Relaxed structures: In3GaTe2Se2

In In3GaTe2Se2, a fraction x of the In atoms was replaced by Al. Every composition used one cell of 16 atoms with 6 of these sites, and the atoms and the lattice relaxed.

In3GaTe2Se2 (Cm), relaxed in HSE06+D3 (VASP):
{"group": "Cm", "cell": {"a": 7.113, "b": 4.11, "c": 17.583, "beta": 97.75}, "sites": [["Ga", "2a", 0.4446, 0.5, 0.8356], ["In", "2a", 0.4464, 0, 0.3383], ["In", "2a", 0.4956, 0.5, 0.9867], ["In", "2a", 0.4996, 0, 0.4974], ["Se", "2a", 0.092, 0.5, 0.7777], ["Se", "2a", 0.185, 0.5, 0.0554], ["Te", "2a", 0.0847, 0, 0.2536], ["Te", "2a", 0.1944, 0, 0.5822]]}

In3GaTe2Se2 (Cm), relaxed in rev-vdW-DF2 (VASP):
{"group": "Cm", "cell": {"a": 7.186, "b": 4.154, "c": 17.074, "beta": 98.04}, "sites": [["Ga", "2a", 0.0559, 0, 0.1676], ["In", "2a", 0.0036, 0, 0.0109], ["In", "2a", 0.0547, 0.5, 0.6648], ["In", "2a", 0.5, 0, 0.4998], ["Se", "2a", 0.3128, 0, 0.938], ["Se", "2a", 0.4093, 0, 0.2278], ["Te", "2a", 0.3038, 0.5, 0.4109], ["Te", "2a", 0.4176, 0.5, 0.7534]]}

In3GaTe2Se2 (Cm), relaxed in r2SCAN+D3(BJ) (VASP):
{"group": "Cm", "cell": {"a": 7.114, "b": 4.113, "c": 17.265, "beta": 97.86}, "sites": [["Ga", "2a", 0.0547, 0, 0.1653], ["In", "2a", 0.0008, 0.5, 0.5019], ["In", "2a", 0.0042, 0, 0.012], ["In", "2a", 0.0544, 0.5, 0.6637], ["Se", "2a", 0.3142, 0, 0.9412], ["Se", "2a", 0.4075, 0, 0.2237], ["Te", "2a", 0.3054, 0.5, 0.4149], ["Te", "2a", 0.4167, 0.5, 0.7505]]}

AlIn5Ga2Te4Se4 (Pm), relaxed in rev-vdW-DF2 (VASP):
{"group": "Pm", "cell": {"a": 7.13, "b": 4.109, "c": 17.032, "beta": 97.93}, "sites": [["Al", "1b", 0.4919, 0.5, 0.9947], ["Ga", "1a", 0.9395, 0, 0.8287], ["Ga", "1b", 0.4479, 0.5, 0.8444], ["In", "1a", 0.0008, 0, 0.9847], ["In", "1a", 0.4458, 0, 0.3345], ["In", "1a", 0.4999, 0, 0.4998], ["In", "1b", 0.0007, 0.5, 0.5005], ["In", "1b", 0.9469, 0.5, 0.3354], ["Se", "1a", 0.5861, 0, 0.7768], ["Se", "1a", 0.6674, 0, 0.0515], ["Se", "1b", 0.0943, 0.5, 0.7733], ["Se", "1b", 0.2021, 0.5, 0.0593], ["Te", "1a", 0.0825, 0, 0.2446], ["Te", "1a", 0.1977, 0, 0.5906], ["Te", "1b", 0.5846, 0.5, 0.2449], ["Te", "1b", 0.6965, 0.5, 0.5902]]}

AlIn5Ga2Te4Se4 (Pm), relaxed in r2SCAN+D3(BJ) (VASP):
{"group": "Pm", "cell": {"a": 7.058, "b": 4.066, "c": 17.248, "beta": 97.76}, "sites": [["Al", "1b", 0.4914, 0.5, 0.9931], ["Ga", "1a", 0.9401, 0, 0.8318], ["Ga", "1b", 0.4478, 0.5, 0.8461], ["In", "1a", 0.0006, 0, 0.984], ["In", "1a", 0.4462, 0, 0.3359], ["In", "1a", 0.4998, 0, 0.4978], ["In", "1b", 0.0005, 0.5, 0.4983], ["In", "1b", 0.9471, 0.5, 0.3365], ["Se", "1a", 0.5877, 0, 0.7809], ["Se", "1a", 0.6665, 0, 0.0481], ["Se", "1b", 0.0944, 0.5, 0.7773], ["Se", "1b", 0.2008, 0.5, 0.056], ["Te", "1a", 0.0837, 0, 0.2477], ["Te", "1a", 0.1967, 0, 0.5864], ["Te", "1b", 0.5854, 0.5, 0.2481], ["Te", "1b", 0.6959, 0.5, 0.5861]]}

Al2InGaTe2Se2 (Pm), relaxed in rev-vdW-DF2 (VASP):
{"group": "Pm", "cell": {"a": 6.911, "b": 3.996, "c": 16.963, "beta": 97.74}, "sites": [["Al", "1a", 0.4989, 0, 0.5122], ["Al", "1a", 0.996, 0, 0.9898], ["Al", "1b", 0.4968, 0.5, 0.9901], ["Al", "1b", 0.9366, 0.5, 0.3222], ["Ga", "1a", 0.9473, 0, 0.8411], ["Ga", "1b", 0.4478, 0.5, 0.8412], ["In", "1a", 0.456, 0, 0.3532], ["In", "1b", 0.9987, 0.5, 0.4811], ["Se", "1a", 0.5919, 0, 0.7752], ["Se", "1a", 0.6837, 0, 0.0524], ["Se", "1b", 0.0928, 0.5, 0.7755], ["Se", "1b", 0.1833, 0.5, 0.0516], ["Te", "1a", 0.0889, 0, 0.2508], ["Te", "1a", 0.1881, 0, 0.5829], ["Te", "1b", 0.5788, 0.5, 0.2513], ["Te", "1b", 0.6989, 0.5, 0.583]]}

Al2InGaTe2Se2 (Pm), relaxed in r2SCAN+D3(BJ) (VASP):
{"group": "Pm", "cell": {"a": 6.863, "b": 3.966, "c": 17.075, "beta": 97.67}, "sites": [["Al", "1a", 0.4994, 0, 0.5092], ["Al", "1a", 0.9957, 0, 0.9896], ["Al", "1b", 0.4961, 0.5, 0.9898], ["Al", "1b", 0.9381, 0.5, 0.3237], ["Ga", "1a", 0.9469, 0, 0.843], ["Ga", "1b", 0.4471, 0.5, 0.8431], ["In", "1a", 0.4558, 0, 0.3523], ["In", "1b", 0.9989, 0.5, 0.4805], ["Se", "1a", 0.5923, 0, 0.7792], ["Se", "1a", 0.6825, 0, 0.0497], ["Se", "1b", 0.0928, 0.5, 0.7794], ["Se", "1b", 0.1822, 0.5, 0.0493], ["Te", "1a", 0.0885, 0, 0.2529], ["Te", "1a", 0.1897, 0, 0.5794], ["Te", "1b", 0.5817, 0.5, 0.2532], ["Te", "1b", 0.6972, 0.5, 0.5793]]}

Al5InGa2Te4Se4 (Pm), relaxed in rev-vdW-DF2 (VASP):
{"group": "Pm", "cell": {"a": 6.871, "b": 3.974, "c": 16.886, "beta": 97.72}, "sites": [["Al", "1a", 0.4359, 0, 0.3345], ["Al", "1a", 0.4899, 0, 0.4895], ["Al", "1a", 0.9972, 0, 0.9901], ["Al", "1b", 0.0037, 0.5, 0.5057], ["Al", "1b", 0.4975, 0.5, 0.9899], ["Ga", "1a", 0.948, 0, 0.8407], ["Ga", "1b", 0.4485, 0.5, 0.8403], ["In", "1b", 0.9591, 0.5, 0.348], ["Se", "1a", 0.5933, 0, 0.7736], ["Se", "1a", 0.6843, 0, 0.0531], ["Se", "1b", 0.0922, 0.5, 0.7739], ["Se", "1b", 0.185, 0.5, 0.0527], ["Te", "1a", 0.0873, 0, 0.2488], ["Te", "1a", 0.2003, 0, 0.582], ["Te", "1b", 0.5815, 0.5, 0.2577], ["Te", "1b", 0.6808, 0.5, 0.5733]]}

Al5InGa2Te4Se4 (Pm), relaxed in r2SCAN+D3(BJ) (VASP):
{"group": "Pm", "cell": {"a": 6.825, "b": 3.945, "c": 16.971, "beta": 97.67}, "sites": [["Al", "1a", 0.4372, 0, 0.3357], ["Al", "1a", 0.4907, 0, 0.4893], ["Al", "1a", 0.9964, 0, 0.9892], ["Al", "1b", 0.0047, 0.5, 0.5045], ["Al", "1b", 0.4968, 0.5, 0.989], ["Ga", "1a", 0.9466, 0, 0.8415], ["Ga", "1b", 0.447, 0.5, 0.8412], ["In", "1b", 0.9601, 0.5, 0.3486], ["Se", "1a", 0.5926, 0, 0.7766], ["Se", "1a", 0.6831, 0, 0.05], ["Se", "1b", 0.0917, 0.5, 0.7768], ["Se", "1b", 0.1836, 0.5, 0.0497], ["Te", "1a", 0.0894, 0, 0.2513], ["Te", "1a", 0.1999, 0, 0.5795], ["Te", "1b", 0.5828, 0.5, 0.2603], ["Te", "1b", 0.6819, 0.5, 0.5708]]}

Al3GaTe2Se2 (Cm), relaxed in HSE06+D3 (VASP):
{"group": "Cm", "cell": {"a": 6.774, "b": 3.914, "c": 17.221, "beta": 97.52}, "sites": [["Al", "2a", 0.4476, 0, 0.342], ["Al", "2a", 0.4961, 0.5, 0.9888], ["Al", "2a", 0.4974, 0, 0.4918], ["Ga", "2a", 0.4475, 0.5, 0.8425], ["Se", "2a", 0.0927, 0.5, 0.7784], ["Se", "2a", 0.1831, 0.5, 0.0499], ["Te", "2a", 0.088, 0, 0.2636], ["Te", "2a", 0.19, 0, 0.5699]]}

Al3GaTe2Se2 (Cm), relaxed in rev-vdW-DF2 (VASP):
{"group": "Cm", "cell": {"a": 6.828, "b": 3.948, "c": 16.797, "beta": 97.76}, "sites": [["Al", "2a", 0.0021, 0.5, 0.506], ["Al", "2a", 0.0031, 0, 0.0091], ["Al", "2a", 0.0533, 0.5, 0.6603], ["Ga", "2a", 0.0529, 0, 0.1593], ["Se", "2a", 0.3152, 0, 0.9448], ["Se", "2a", 0.4088, 0, 0.227], ["Te", "2a", 0.3084, 0.5, 0.4244], ["Te", "2a", 0.414, 0.5, 0.7422]]}

Al3GaTe2Se2 (Cm), relaxed in r2SCAN+D3(BJ) (VASP):
{"group": "Cm", "cell": {"a": 6.782, "b": 3.92, "c": 16.882, "beta": 97.67}, "sites": [["Al", "2a", 0.0021, 0.5, 0.5068], ["Al", "2a", 0.0035, 0, 0.0099], ["Al", "2a", 0.0529, 0.5, 0.6596], ["Ga", "2a", 0.0528, 0, 0.1583], ["Se", "2a", 0.3163, 0, 0.9478], ["Se", "2a", 0.4079, 0, 0.2238], ["Te", "2a", 0.3091, 0.5, 0.4271], ["Te", "2a", 0.413, 0.5, 0.7398]]}
